Relaxed structures: ScInGaN3

One point defect at a time was put into ScInGaN3: Sc vacancy (site 2 of 2); Ga-on-In antisite (site 1 of 2). The perfect cell has 48 atoms. Its lattice was held, and the atoms relaxed.

ScInGaN3 (C2), relaxed in r2SCAN:
{"group": "C2", "cell": {"a": 5.453, "b": 9.639, "c": 5.403, "beta": 108.1}, "sites": [["Ga", "2a", 0, 0.9806, 0], ["Ga", "2b", 0, 0.8332, 0.5], ["In", "2b", 0, 0.1635, 0.5], ["In", "2b", 0, 0.5018, 0.5], ["N", "4c", 0.2345, 0.8396, 0.2503], ["N", "4c", 0.2357, 0.9972, 0.7672], ["N", "4c", 0.2405, 0.6771, 0.7459], ["Sc", "2a", 0, 0.3294, 0], ["Sc", "2a", 0, 0.6636, 0]]}

ScInGaN3 (C2), relaxed in PBEsol:
{"group": "C2", "cell": {"a": 5.457, "b": 9.559, "c": 5.393, "beta": 108.64}, "sites": [["Ga", "2a", 0, 0.9889, 0], ["Ga", "2b", 0, 0.8377, 0.5], ["In", "2b", 0, 0.1648, 0.5], ["In", "2b", 0, 0.5017, 0.5], ["N", "4c", 0.2324, 0.8382, 0.2492], ["N", "4c", 0.237, 0.995, 0.7642], ["N", "4c", 0.2463, 0.6726, 0.7535], ["Sc", "2a", 0, 0.3299, 0], ["Sc", "2a", 0, 0.6654, 0]]}

A neutral Sc vacancy (site 2 of 2) in ScInGaN3 (C2), 48-atom cell, relaxed in r2SCAN:
{"group": "C2", "cell": {"a": 13.533, "b": 9.639, "c": 10.483, "beta": 127.85}, "sites": [["Ga", "2a", 0, 0.7072, 0], ["Ga", "2b", 0, 0.2197, 0.5], ["Ga", "4c", 0.1196, 0.595, 0.8633], ["Ga", "4c", 0.1267, 0.0823, 0.3746], ["Ga", "4c", 0.2412, 0.2428, 0.2346], ["In", "4c", 0.1202, 0.2577, 0.8775], ["In", "4c", 0.1204, 0.4151, 0.3653], ["In", "4c", 0.121, 0.9156, 0.8748], ["In", "4c", 0.1309, 0.7548, 0.3819], ["N", "4c", 0.0577, 0.0887, 0.6812], ["N", "4c", 0.0583, 0.5975, 0.193], ["N", "4c", 0.069, 0.929, 0.1948], ["N", "4c", 0.0701, 0.7483, 0.6859], ["N", "4c", 0.0707, 0.4352, 0.7054], ["N", "4c", 0.0803, 0.2303, 0.2108], ["N", "4c", 0.1725, 0.7392, 0.0536], ["N", "4c", 0.1725, 0.2531, 0.5619], ["N", "4c", 0.1832, 0.9333, 0.5513], ["N", "4c", 0.1926, 0.5889, 0.5715], ["N", "4c", 0.1937, 0.0874, 0.0673], ["N", "4c", 0.1999, 0.4053, 0.082], ["Sc", "2a", 0, 0.0856, 0], ["Sc", "2b", 0, 0.5827, 0.5], ["Sc", "2b", 0, 0.9149, 0.5], ["Sc", "4c", 0.2428, 0.5734, 0.2394], ["Sc", "4c", 0.2495, 0.4144, 0.7499]]}

A neutral Sc vacancy (site 2 of 2) in ScInGaN3 (C2), 48-atom cell, relaxed in PBEsol:
{"group": "C2", "cell": {"a": 13.555, "b": 9.559, "c": 10.417, "beta": 127.81}, "sites": [["Ga", "2a", 0, 0.7326, 0], ["Ga", "2b", 0, 0.2289, 0.5], ["Ga", "4c", 0.1215, 0.588, 0.8727], ["Ga", "4c", 0.1294, 0.0878, 0.3826], ["Ga", "4c", 0.2422, 0.243, 0.2351], ["In", "4c", 0.1203, 0.4155, 0.364], ["In", "4c", 0.1203, 0.2556, 0.8765], ["In", "4c", 0.1216, 0.9154, 0.8738], ["In", "4c", 0.128, 0.7545, 0.3806], ["N", "4c", 0.0557, 0.5988, 0.1883], ["N", "4c", 0.0565, 0.0888, 0.6797], ["N", "4c", 0.0651, 0.9179, 0.1833], ["N", "4c", 0.0685, 0.4308, 0.6986], ["N", "4c", 0.0724, 0.7486, 0.6864], ["N", "4c", 0.0805, 0.2283, 0.2101], ["N", "4c", 0.1749, 0.2494, 0.5616], ["N", "4c", 0.1783, 0.7403, 0.0579], ["N", "4c", 0.1833, 0.9323, 0.5526], ["N", "4c", 0.1925, 0.5866, 0.571], ["N", "4c", 0.1941, 0.0862, 0.069], ["N", "4c", 0.1962, 0.4112, 0.0743], ["Sc", "2a", 0, 0.0849, 0], ["Sc", "2b", 0, 0.5831, 0.5], ["Sc", "2b", 0, 0.9178, 0.5], ["Sc", "4c", 0.239, 0.5752, 0.2367], ["Sc", "4c", 0.2487, 0.4144, 0.7483]]}

A neutral Ga-on-In antisite (site 1 of 2) in ScInGaN3 (C2), 48-atom cell, relaxed in r2SCAN:
48
Lattice="4.4746 4.8194 -5.076 4.4746 -4.8194 -5.076 -6.4301 -4.8194 -5.2233" pbc="T T T"
In 1.641 -3.246 -12.822
N -0.21 -3.101 -11.584
N -0.051 -6.36 -11.546
N 2.634 -1.562 -11.505
N 2.466 -4.841 -11.434
Sc -1.944 -3.235 -10.274
Ga 3.482 -0.175 -10.251
Ga 0.785 -4.994 -10.237
Sc 3.49 -3.233 -10.227
Sc 0.738 -1.651 -10.23
Sc 6.224 -1.64 -10.181
N 1.802 -0.022 -9.054
N -0.969 -7.908 -8.98
N 1.633 -6.381 -8.983
N -0.882 -4.787 -9.027
N -1.117 -1.549 -8.995
N 7.244 -0.005 -9.004
N 1.623 -3.143 -8.874
N 4.318 -1.541 -8.942
Ga -0.104 -6.44 -7.706
In -2.822 -4.808 -7.738
In 2.615 -4.808 -7.674
Ga -0.104 -3.391 -7.706
Ga -2.788 -1.635 -7.738
Ga 2.581 -1.635 -7.674
In -0.104 -0.005 -7.706
In 2.627 1.573 -7.666
In 5.349 -3.243 -7.632
In 5.349 0.016 -7.632
N -1.83 -3.143 -6.538
N -4.734 -4.832 -6.389
N 0.675 -4.787 -6.385
N 3.506 -3.089 -6.404
N 0.91 -1.549 -6.417
N 0.762 1.73 -6.432
N 3.624 3.282 -6.373
N 3.453 -0.005 -6.261
Sc -3.697 -3.233 -5.185
Sc -0.945 -1.651 -5.182
Sc 1.737 -3.235 -5.138
Sc 4.474 -1.64 -5.083
Ga 1.754 -0.201 -5.113
Ga 4.469 4.618 -5.076
N 0.052 -0.013 -3.947
N 0.003 -3.101 -3.828
N 2.599 -1.538 -3.816
N 2.717 1.731 -3.784
Ga 0.874 -1.62 -2.556

A neutral Ga-on-In antisite (site 1 of 2) in ScInGaN3 (C2), 48-atom cell, relaxed in PBEsol:
48
Lattice="4.4994 4.7794 -5.0688 4.4994 -4.7794 -5.0688 -6.414 -4.7794 -5.1703" pbc="T T T"
In 1.695 -3.205 -12.761
N -0.001 -6.321 -11.484
N -0.149 -3.115 -11.492
N 2.699 -1.561 -11.458
N 2.524 -4.822 -11.398
Sc -1.912 -6.405 -10.24
Ga 0.823 -4.871 -10.184
Sc -1.904 -3.191 -10.213
Sc 3.529 -3.19 -10.185
Sc 0.785 -1.631 -10.184
Sc 6.268 -1.625 -10.162
Ga 3.533 -0.092 -10.218
N -0.954 -7.897 -8.972
N -0.859 -4.767 -8.967
N 1.832 -0.043 -9.004
N 7.293 -0.045 -8.958
N 1.657 -6.34 -8.944
N 1.665 -3.153 -8.885
N -1.067 -1.588 -8.926
N 4.357 -1.542 -8.918
Ga -0.072 -6.325 -7.667
In -2.788 -4.765 -7.69
Ga -0.072 -3.279 -7.667
Ga -2.773 -1.566 -7.691
In -0.072 -0.001 -7.667
In 2.644 -4.765 -7.643
In 5.385 -3.206 -7.616
Ga 2.629 -1.566 -7.642
In 5.385 0.015 -7.616
In 2.66 1.574 -7.641
N -4.701 -4.821 -6.352
N 0.716 -4.767 -6.366
N -1.809 -3.153 -6.448
N 0.923 -1.588 -6.408
N 0.811 1.662 -6.361
N 3.558 -3.117 -6.34
N 3.477 -0.045 -6.274
N 3.663 3.241 -6.343
Sc -3.673 -3.19 -5.148
Sc 1.76 -3.191 -5.12
Sc -0.929 -1.631 -5.149
Ga 1.774 -0.11 -5.091
Ga 4.496 4.669 -5.072
N 0.058 -0.041 -3.913
N 0.006 -3.115 -3.841
N 2.607 -1.539 -3.82
N 2.713 1.663 -3.823
Ga 0.886 -1.566 -2.547
